Relaxed structures: Ti7NbN8

A uniaxial stress strained Ti7NbN8 along [100]. Positive strain is tensile. Indices refer to the conventional cell of the ordered crystal (C2/m). On the cubic axes of the simpler crystal in which Ti and Nb aren't told apart, [100] is of the type <655>. The atoms and the rest of the lattice relaxed, so that the only stress is the imposed one.

Ti7NbN8 (C2/m), -2% uniaxial strain along [100], relaxed in PBEsol:
{"group": "C2/m", "cell": {"a": 19.241, "b": 3.002, "c": 5.21, "beta": 94.93}, "sites": [["N", "4i", 0.0639, 0.5, 0.6815], ["N", "4i", 0.0655, 0, 0.1959], ["N", "4i", 0.1878, 0.5, 0.0623], ["N", "4i", 0.1882, 0, 0.5635], ["Nb", "2b", 0, 0.5, 0], ["Ti", "2c", 0, 0, 0.5], ["Ti", "4i", 0.1258, 0, 0.8746], ["Ti", "4i", 0.1264, 0.5, 0.3777], ["Ti", "4i", 0.25, 0, 0.2492]]}

Ti7NbN8 (C2/m), -1% uniaxial strain along [100], relaxed in PBEsol:
{"group": "C2/m", "cell": {"a": 19.437, "b": 2.993, "c": 5.195, "beta": 94.95}, "sites": [["N", "4i", 0.0639, 0.5, 0.6817], ["N", "4i", 0.0656, 0, 0.1957], ["N", "4i", 0.1878, 0.5, 0.0623], ["N", "4i", 0.1882, 0, 0.5635], ["Nb", "2b", 0, 0.5, 0], ["Ti", "2c", 0, 0, 0.5], ["Ti", "4i", 0.1258, 0, 0.8746], ["Ti", "4i", 0.1264, 0.5, 0.3778], ["Ti", "4i", 0.2499, 0, 0.2493]]}

Ti7NbN8 (C2/m), +1% uniaxial strain along [100], relaxed in PBEsol:
{"group": "C2/m", "cell": {"a": 19.83, "b": 2.977, "c": 5.165, "beta": 95.0}, "sites": [["N", "4i", 0.0641, 0.5, 0.6822], ["N", "4i", 0.0657, 0, 0.1951], ["N", "4i", 0.1879, 0.5, 0.0624], ["N", "4i", 0.1882, 0, 0.5635], ["Nb", "2b", 0, 0.5, 0], ["Ti", "2c", 0, 0, 0.5], ["Ti", "4i", 0.126, 0, 0.8747], ["Ti", "4i", 0.1264, 0.5, 0.3779], ["Ti", "4i", 0.2499, 0, 0.2494]]}

Ti7NbN8 (C2/m), +2% uniaxial strain along [100], relaxed in PBEsol:
{"group": "C2/m", "cell": {"a": 20.026, "b": 2.97, "c": 5.151, "beta": 95.04}, "sites": [["N", "4i", 0.0641, 0.5, 0.6825], ["N", "4i", 0.0658, 0, 0.1949], ["N", "4i", 0.1879, 0.5, 0.0625], ["N", "4i", 0.1882, 0, 0.5635], ["Nb", "2b", 0, 0.5, 0], ["Ti", "2c", 0, 0, 0.5], ["Ti", "4i", 0.126, 0, 0.8747], ["Ti", "4i", 0.1264, 0.5, 0.3779], ["Ti", "4i", 0.2499, 0, 0.2495]]}

Ti7NbN8 (C2/m), +2% uniaxial strain along [100], other dimensions held, relaxed in PBEsol:
{"group": "C2/m", "cell": {"a": 20.026, "b": 2.985, "c": 5.18, "beta": 95.07}, "sites": [["N", "4i", 0.0641, 0.5, 0.6826], ["N", "4i", 0.0657, 0, 0.1948], ["N", "4i", 0.1879, 0.5, 0.0625], ["N", "4i", 0.1882, 0, 0.5635], ["Nb", "2b", 0, 0.5, 0], ["Ti", "2c", 0, 0, 0.5], ["Ti", "4i", 0.126, 0, 0.8747], ["Ti", "4i", 0.1264, 0.5, 0.378], ["Ti", "4i", 0.2499, 0, 0.2495]]}
